Computed properties of Cu3Si2 (R-3m)

The starting structure is a calculated one from the Alexandria database (agm005412873).

We optimised the atoms and lattice with plane-wave r2SCAN in our DFT code, keeping the symmetry. For comparison we relaxed it with PBEsol (our DFT code) and the machine-learned potential PET-OMat-S.

Computing times, on virtual CPUs of a shared AMD EPYC server
Method | k-points | One run
r2SCAN (our DFT code) | 16×16×16 | 2.1 min on 1 CPU
r2SCAN (VASP) | 16×16×16 | not given
PBEsol (our DFT code) | 16×16×16 | 61 s on 1 CPU
r2SCAN (our DFT code, second run) | 16×16×16 | 57 s on 1 CPU
HSE06 (our DFT code) | 15×15×15 | 44 s on 16 CPUs
HISS (our DFT code) | 15×15×15 | 40 s on 16 CPUs
PET-OMat-S | n/a | under 1 s on 1 CPU
One run is the wall time to compute the 5-atom cell from scratch, at fixed geometry with those k-points, plus any analysis of its bands, orbitals and charges, which differs between methods.

The density of states is a broadened average over interpolated bands, and can be 20% or more from the value at the Fermi level itself.

Property | Method and value
Formation energy (eV/atom) | r2SCAN gives 0.121, PBEsol gives 0.015, PET-OMat-S gives 0.072
Volume per atom (Å³) | r2SCAN gives 12.21, PBEsol gives 12.15, PET-OMat-S gives 12.58
Bulk modulus (GPa) | PBEsol gives 144, PET-OMat-S gives 124
Density of states at E_F (states/eV per atom) | r2SCAN gives 0.24, PBEsol gives 0.25
Highest phonon at Γ (cm⁻¹) | PBEsol gives 340, PET-OMat-S gives 323

It has no band gap in r2SCAN. It has none in HSE06 or HISS either.

At 0 K, PBEsol finds no imaginary vibration at the zone centre. In r2SCAN it is unstable against its elements.

The crystal is trigonal, R-3m (No. 166, hexagonal axes), with a = 2.682 Å, c = 29.402 Å. Its sites are Si 6c (0, 0, 0.4005); Cu 3a (0, 0, 0), 6c (0, 0, 0.2012).